Relaxed structures: Pb2ZrTiO6

A uniaxial stress strained Pb2ZrTiO6 along [100]. Positive strain is tensile. The atoms and the rest of the lattice relaxed, so that the only stress is the imposed one.

Pb2ZrTiO6 (P4mm), relaxed in PBEsol (GPAW):
{"group": "P4mm", "cell": {"a": 3.989, "c": 8.412}, "sites": [["O", "1b", 0.5, 0.5, 0.0213], ["O", "1b", 0.5, 0.5, 0.4959], ["O", "2c", 0, 0.5, 0.2545], ["O", "2c", 0, 0.5, 0.733], ["Pb", "1a", 0, 0, 0.0771], ["Pb", "1a", 0, 0, 0.5476], ["Ti", "1b", 0.5, 0.5, 0.2846], ["Zr", "1b", 0.5, 0.5, 0.7886]]}

Pb2ZrTiO6 (P4mm), -0.75% uniaxial strain along [100], relaxed in PBEsol (GPAW):
{"group": "Pmm2", "cell": {"a": 3.959, "b": 3.992, "c": 8.463}, "sites": [["O", "1b", 0, 0.5, 0.2538], ["O", "1b", 0, 0.5, 0.7314], ["O", "1c", 0.5, 0, 0.2545], ["O", "1c", 0.5, 0, 0.7337], ["O", "1d", 0.5, 0.5, 0.0209], ["O", "1d", 0.5, 0.5, 0.4952], ["Pb", "1a", 0, 0, 0.0773], ["Pb", "1a", 0, 0, 0.548], ["Ti", "1d", 0.5, 0.5, 0.2854], ["Zr", "1d", 0.5, 0.5, 0.7898]]}

Pb2ZrTiO6 (P4mm), +0.75% uniaxial strain along [100], relaxed in PBEsol (GPAW):
{"group": "Pmm2", "cell": {"a": 3.985, "b": 4.019, "c": 8.371}, "sites": [["O", "1b", 0, 0.5, 0.2677], ["O", "1b", 0, 0.5, 0.7455], ["O", "1c", 0.5, 0, 0.2654], ["O", "1c", 0.5, 0, 0.7449], ["O", "1d", 0.5, 0.5, 0.5036], ["O", "1d", 0.5, 0.5, 0.9784], ["Pb", "1a", 0, 0, 0.4526], ["Pb", "1a", 0, 0, 0.9231], ["Ti", "1d", 0.5, 0.5, 0.7161], ["Zr", "1d", 0.5, 0.5, 0.2125]]}

Pb2ZrTiO6 (P4mm), +1.5% uniaxial strain along [100], relaxed in PBEsol (GPAW):
{"group": "Pmm2", "cell": {"a": 3.981, "b": 4.049, "c": 8.334}, "sites": [["O", "1b", 0, 0.5, 0.2685], ["O", "1b", 0, 0.5, 0.7456], ["O", "1c", 0.5, 0, 0.2639], ["O", "1c", 0.5, 0, 0.7445], ["O", "1d", 0.5, 0.5, 0.5031], ["O", "1d", 0.5, 0.5, 0.9782], ["Pb", "1a", 0, 0, 0.4526], ["Pb", "1a", 0, 0, 0.9231], ["Ti", "1d", 0.5, 0.5, 0.7167], ["Zr", "1d", 0.5, 0.5, 0.2134]]}

Pb2ZrTiO6 (P4mm), +1.5% uniaxial strain along [100], other dimensions held, relaxed in PBEsol (GPAW):
{"group": "Pmm2", "cell": {"a": 3.989, "b": 4.049, "c": 8.413}, "sites": [["O", "1b", 0, 0.5, 0.2685], ["O", "1b", 0, 0.5, 0.7463], ["O", "1c", 0.5, 0, 0.2647], ["O", "1c", 0.5, 0, 0.7452], ["O", "1d", 0.5, 0.5, 0.505], ["O", "1d", 0.5, 0.5, 0.9799], ["Pb", "1a", 0, 0, 0.4506], ["Pb", "1a", 0, 0, 0.9214], ["Ti", "1d", 0.5, 0.5, 0.716], ["Zr", "1d", 0.5, 0.5, 0.2123]]}
